Relaxed structures: MoN

One point defect at a time was put into MoN: N vacancy; N interstitial; O interstitial. The perfect cell has 32 atoms. Its lattice was held, and the atoms relaxed.

A neutral N interstitial in MoN (P63/mmc), 32-atom cell, relaxed in PBEsol (VASP):
{"group": "P3m1", "cell": {"a": 5.668, "c": 11.303}, "sites": [["Mo", "1b", "1/3", "2/3", 0.2468], ["Mo", "1b", "1/3", "2/3", 0.4962], ["Mo", "1b", "1/3", "2/3", 0.7478], ["Mo", "1b", "1/3", "2/3", 0.9946], ["Mo", "3d", 0.3304, 0.1652, 0.7503], ["Mo", "3d", 0.3347, 0.1674, 0.9949], ["Mo", "3d", 0.3443, 0.1722, 0.2363], ["Mo", "3d", 0.3653, 0.1826, 0.5079], ["N", "1a", 0, 0, 0.1144], ["N", "1a", 0, 0, 0.3235], ["N", "1a", 0, 0, 0.4385], ["N", "1c", "2/3", "1/3", 0.6373], ["N", "1c", "2/3", "1/3", 0.8677], ["N", "3d", 0.0056, 0.5028, 0.1214], ["N", "3d", 0.1671, 0.3341, 0.8689], ["N", "3d", 0.1675, 0.3351, 0.6284], ["N", "3d", 0.5008, 0.0016, 0.3677]]}
